Relaxed structures: SiSbTe3

The Si and Sb atoms of SiSbTe3 were arranged in different patterns on the sites that they share. All patterns used one cell of 15 atoms with 6 of these sites, and the atoms and the lattice relaxed.

SiSbTe3 (Cm), Cm order with 33% unlike pairs, relaxed in r2SCAN+rVV10 (VASP):
{"group": "Cm", "cell": {"a": 7.009, "b": 4.044, "c": 10.592, "beta": 102.94}, "sites": [["Sb", "2a", 0.2035, 0, 0.6116], ["Si", "2a", 0.4949, 0.5, 0.9845], ["Te", "2a", 0.1044, 0.5, 0.8119], ["Te", "2a", 0.3102, 0.5, 0.434], ["Te", "2a", 0.3761, 0, 0.1253]]}

SiSbTe3 (Cm), Cm order with 33% unlike pairs, relaxed in rev-vdW-DF2 (VASP):
{"group": "Cm", "cell": {"a": 7.038, "b": 4.065, "c": 10.427, "beta": 103.26}, "sites": [["Sb", "2a", 0.2017, 0, 0.6066], ["Si", "2a", 0.4967, 0.5, 0.989], ["Te", "2a", 0.1049, 0.5, 0.8134], ["Te", "2a", 0.306, 0.5, 0.4235], ["Te", "2a", 0.3798, 0, 0.1348]]}

SiSbTe3 (P1), relaxed in r2SCAN+rVV10 (VASP):
15
Lattice="6.1263 -3.5505 -0.0057 6.1063 3.5158 -0.0139 -0.0079 -2.3546 10.3551" pbc="T T T"
Te 6.134 -1.385 1.423
Te 1.843 -1.087 1.418
Te 10.349 -1.083 1.417
Te 8.176 -2.64 4.737
Te 4.297 -2.233 4.748
Te 5.886 1.271 4.733
Si 6.126 -3.551 6.268
Si 4.071 -0.018 6.297
Sb 8.175 -0.042 6.262
Te 10.311 -1.268 8.135
Te 1.971 -1.151 8.142
Te 6.039 -1.147 8.14
Sb 4.053 -2.37 10.094
Sb 8.147 -2.355 10.08
Si 6.087 1.166 10.132

SiSbTe3 (P1), relaxed in rev-vdW-DF2 (VASP):
15
Lattice="6.1375 -3.5614 -0.0149 6.1161 3.5244 -0.0191 -0.0198 -2.3556 10.236" pbc="T T T"
Te 6.157 -1.39 1.483
Te 1.854 -1.104 1.502
Te 10.367 -1.091 1.473
Te 8.184 -2.627 4.581
Te 4.276 -2.228 4.595
Te 5.892 1.266 4.593
Sb 8.177 -0.037 6.122
Si 6.124 -3.549 6.151
Si 4.059 -0.015 6.196
Te 10.332 -1.274 8.025
Te 1.962 -1.145 8.04
Te 6.032 -1.15 8.034
Sb 4.048 -2.378 10.032
Sb 8.154 -2.354 9.996
Si 6.094 1.166 10.038

SiSbTe3 (Cm), Cm order with 63% unlike pairs, relaxed in r2SCAN+rVV10 (VASP):
{"group": "Cm", "cell": {"a": 7.11, "b": 12.218, "c": 10.501, "beta": 103.33}, "sites": [["Sb", "2a", 0.2938, 0.5, 0.3963], ["Sb", "4b", 0.0084, 0.3345, 0.0213], ["Si", "2a", 0.0083, 0, 0.0235], ["Si", "4b", 0.2964, 0.1661, 0.3943], ["Te", "2a", 0.1557, 0.5, 0.8603], ["Te", "2a", 0.2201, 0, 0.5457], ["Te", "2a", 0.3855, 0, 0.2127], ["Te", "4b", 0.1035, 0.1506, 0.859], ["Te", "4b", 0.1603, 0.3141, 0.5437], ["Te", "4b", 0.4144, 0.3347, 0.2115]]}

SiSbTe3 (Cm), Cm order with 63% unlike pairs, relaxed in rev-vdW-DF2 (VASP):
{"group": "Cm", "cell": {"a": 7.139, "b": 12.241, "c": 10.386, "beta": 103.82}, "sites": [["Sb", "2a", 0.2972, 0.5, 0.4029], ["Sb", "4b", 0.006, 0.3349, 0.0155], ["Si", "2a", 0.0059, 0, 0.0225], ["Si", "4b", 0.2985, 0.1664, 0.397], ["Te", "2a", 0.1517, 0.5, 0.8502], ["Te", "2a", 0.2231, 0, 0.5537], ["Te", "2a", 0.3848, 0, 0.2131], ["Te", "4b", 0.0983, 0.1502, 0.8507], ["Te", "4b", 0.1654, 0.3143, 0.5528], ["Te", "4b", 0.415, 0.3344, 0.2118]]}

SiSbTe3 (Cm), relaxed in r2SCAN+rVV10 (VASP):
{"group": "Cm", "cell": {"a": 7.009, "b": 4.043, "c": 10.593, "beta": 102.93}, "sites": [["Sb", "2a", 0.4924, 0.5, 0.9753], ["Si", "2a", 0.2009, 0, 0.6026], ["Te", "2a", 0.0916, 0.5, 0.7749], ["Te", "2a", 0.3199, 0.5, 0.4616], ["Te", "2a", 0.3856, 0, 0.1529]]}
